Relaxed structures: NiCu6

In NiCu6, a fraction x of the Ni atoms was replaced by Pt. Every composition used one cell of 14 atoms with 2 of these sites, and the atoms and the lattice relaxed.

NiCu6 (P-1), relaxed in r2SCAN:
{"group": "P-1", "cell": {"a": 2.523, "b": 4.353, "c": 7.527, "alpha": 84.6, "beta": 89.93, "gamma": 73.3}, "sites": [["Cu", "2i", 0.0717, 0.8562, 0.7821], ["Cu", "2i", 0.2128, 0.5749, 0.3592], ["Cu", "2i", 0.3575, 0.2848, 0.929], ["Ni", "1f", 0.5, 0, 0.5]]}

NiCu6 (P-1), relaxed in PBEsol:
{"group": "P-1", "cell": {"a": 2.514, "b": 4.339, "c": 7.503, "alpha": 84.61, "beta": 89.95, "gamma": 73.28}, "sites": [["Cu", "2i", 0.0716, 0.8563, 0.7823], ["Cu", "2i", 0.2129, 0.5747, 0.3591], ["Cu", "2i", 0.3574, 0.2849, 0.929], ["Ni", "1f", 0.5, 0, 0.5]]}

NiPtCu12 (P-1), relaxed in PBEsol:
{"group": "P-1", "cell": {"a": 4.39, "b": 5.115, "c": 7.972, "alpha": 71.38, "beta": 89.52, "gamma": 73.19}, "sites": [["Cu", "2i", 0.1419, 0.5749, 0.7886], ["Cu", "2i", 0.1429, 0.0649, 0.7901], ["Cu", "2i", 0.2863, 0.6417, 0.0713], ["Cu", "2i", 0.2865, 0.1454, 0.0688], ["Cu", "2i", 0.4252, 0.7231, 0.3516], ["Cu", "2i", 0.4348, 0.2099, 0.3557], ["Ni", "1b", 0, 0, 0.5], ["Pt", "1g", 0, 0.5, 0.5]]}

NiPtCu12 (P-1), relaxed in HSE06:
{"group": "P-1", "cell": {"a": 4.462, "b": 5.226, "c": 8.055, "alpha": 71.26, "beta": 89.27, "gamma": 73.22}, "sites": [["Cu", "2i", 0.1418, 0.5761, 0.7869], ["Cu", "2i", 0.1427, 0.0659, 0.788], ["Cu", "2i", 0.2855, 0.6421, 0.0712], ["Cu", "2i", 0.2861, 0.1454, 0.0687], ["Cu", "2i", 0.4253, 0.7218, 0.3535], ["Cu", "2i", 0.4331, 0.2096, 0.3568], ["Ni", "1b", 0, 0, 0.5], ["Pt", "1g", 0, 0.5, 0.5]]}

NiPtCu12 (P-1), relaxed in HSE12s:
{"group": "P-1", "cell": {"a": 4.476, "b": 5.238, "c": 8.08, "alpha": 71.36, "beta": 89.4, "gamma": 73.31}, "sites": [["Cu", "2i", 0.1419, 0.5763, 0.7863], ["Cu", "2i", 0.1428, 0.0665, 0.7872], ["Cu", "2i", 0.2851, 0.6423, 0.0711], ["Cu", "2i", 0.2859, 0.1453, 0.0688], ["Cu", "2i", 0.4252, 0.7212, 0.3541], ["Cu", "2i", 0.4325, 0.2097, 0.3573], ["Ni", "1b", 0, 0, 0.5], ["Pt", "1g", 0, 0.5, 0.5]]}

PtCu6 (P-1), relaxed in r2SCAN:
{"group": "P-1", "cell": {"a": 2.677, "b": 4.465, "c": 7.441, "alpha": 86.72, "beta": 89.95, "gamma": 72.71}, "sites": [["Cu", "2i", 0.0701, 0.8598, 0.7958], ["Cu", "2i", 0.2174, 0.5651, 0.3476], ["Cu", "2i", 0.3559, 0.2881, 0.931], ["Pt", "1f", 0.5, 0, 0.5]]}

PtCu6 (P-1), relaxed in PBEsol:
{"group": "P-1", "cell": {"a": 2.659, "b": 4.447, "c": 7.428, "alpha": 86.57, "beta": 89.95, "gamma": 72.72}, "sites": [["Cu", "2i", 0.0703, 0.8595, 0.7955], ["Cu", "2i", 0.2173, 0.5652, 0.3483], ["Cu", "2i", 0.3559, 0.288, 0.9307], ["Pt", "1f", 0.5, 0, 0.5]]}

PtCu6 (P-1), relaxed in HSE06:
{"group": "P-1", "cell": {"a": 2.708, "b": 4.521, "c": 7.52, "alpha": 86.5, "beta": 89.94, "gamma": 72.69}, "sites": [["Cu", "2i", 0.0701, 0.8596, 0.7929], ["Cu", "2i", 0.2168, 0.5665, 0.3507], ["Cu", "2i", 0.3563, 0.2871, 0.9309], ["Pt", "1f", 0.5, 0, 0.5]]}
